Relaxed structures: MoP

In MoP, every P atom was replaced by C, N or Sb. Each began in the structure of MoP, and the atoms and the lattice relaxed within its symmetry.

MoP (P-6m2), relaxed in WC (Quantum ESPRESSO):
{"group": "P-6m2", "cell": {"a": 3.216, "c": 3.177}, "sites": [["Mo", "1e", "2/3", "1/3", 0], ["P", "1b", 0, 0, 0.5]]}

MoP (P-6m2), relaxed in PBE (SIESTA):
{"group": "P-6m2", "cell": {"a": 3.249, "c": 3.207}, "sites": [["Mo", "1e", "2/3", "1/3", 0], ["P", "1b", 0, 0, 0.5]]}

MoN (P-6m2), relaxed in WC (Quantum ESPRESSO):
{"group": "P-6m2", "cell": {"a": 2.851, "c": 2.831}, "sites": [["Mo", "1e", "2/3", "1/3", 0], ["N", "1b", 0, 0, 0.5]]}

MoSb (P-6m2), relaxed in WC (Quantum ESPRESSO):
{"group": "P-6m2", "cell": {"a": 3.538, "c": 3.582}, "sites": [["Mo", "1e", "2/3", "1/3", 0], ["Sb", "1b", 0, 0, 0.5]]}

MoSb (P-6m2), relaxed in PBE (SIESTA):
{"group": "P-6m2", "cell": {"a": 3.597, "c": 3.633}, "sites": [["Mo", "1e", "2/3", "1/3", 0], ["Sb", "1b", 0, 0, 0.5]]}
